Computed properties of Ag2NiPbO4 (P2/m)

Ag2NiPbO4 was derived from Na2NiPbO4 (P2/m) by replacing Na by Ag.

The DFT code relaxed the cell in r2SCAN, with the DFT code's soft PAW datasets, plane waves to 500 eV, Gaussian smearing of 0.1 eV. A copy was also relaxed with PBEsol and the machine-learned potential CHGNet 0.3.0.

Computing times, on virtual CPUs of a shared Intel Xeon server
Method | k-points | One run
r2SCAN | 7×12×7 | 3 min on 4 CPUs
PBEsol | 7×12×7 | 2.3 min on 4 CPUs
r2SCAN (second run) | 7×12×7 | 70 s on 6 CPUs
HSE06 | 7×11×7 | 2.7 min on 16 CPUs
HISS | 7×11×7 | 2.4 min on 16 CPUs
CHGNet 0.3.0 | n/a | under 1 s on 1 CPU
PBEsol+DMFT (w2dynamics) | 10×6×6 | not given
One run is the wall time to compute the 8-atom cell from scratch, at fixed geometry with those k-points, plus any analysis of its bands, orbitals and charges, which differs between methods. DMFT's k-points and times are for primitive cells, which can have fewer atoms, and one run covers its bands and all the iterations of its loop.

An atom moved by 0.8 Å as the cell relaxed, so its bonds may not be those that it was built with. The cell's proportions changed by 87% as it relaxed. r2SCAN tends to overstate a metal's moments. r2SCAN often misses the gap of magnetic compounds like this one. The density of states is a broadened average over interpolated bands, and can be 20% or more from the value at the Fermi level itself. Bulk Ag2NiPbO4 was computed with parallel spins. At its relaxed geometry under PBEsol, the lower of two antiparallel starts ends about 30 meV per magnetic atom lower, so the moment, gap and stability given are not the ground state's.

The crystal is monoclinic, P2/m (No. 10), with a = 5.453 Å, b = 3.257 Å, c = 6.593 Å, β = 106.9°. Its sites are O 2m (0.126, 0, 0.328), 2n (0.598, 1/2, 0.333); Ag 1a (0, 0, 0), 1e (1/2, 1/2, 0); Ni 1g (1/2, 0, 1/2); Pb 1f (0, 1/2, 1/2).

At 0 K, CHGNet 0.3.0 finds no imaginary vibration in a supercell of 16 atoms.

Formation energy (eV/atom): r2SCAN gives −0.754, PBEsol gives −0.559
Spin moment per atom (μB): r2SCAN gives 0.25, PBEsol gives 0.24
Volume per atom (Å³): r2SCAN gives 14.01, PBEsol gives 13.80, CHGNet 0.3.0 gives 14.70
Bulk modulus (GPa): CHGNet 0.3.0 gives 89
Density of states at E_F (states/eV per atom): r2SCAN gives 0.08, PBEsol gives 0.22

It has no band gap in r2SCAN, and the states at the Fermi level are mainly O p and Ni d. Dynamical mean-field theory (PBEsol+DMFT in w2dynamics; U = 8.9 eV and J = 0.93 eV on Ni d; a static U of 8 eV on O p) describes the paramagnet at 600 K. Such results depend on U and J, and a gap is typically 0.6 eV off. The paramagnet is an insulator, whose states are 5% Ni d just below the gap and 2% just above. It has a gap of about 0.4 eV and unscreened d moments of up to 1.9 μB.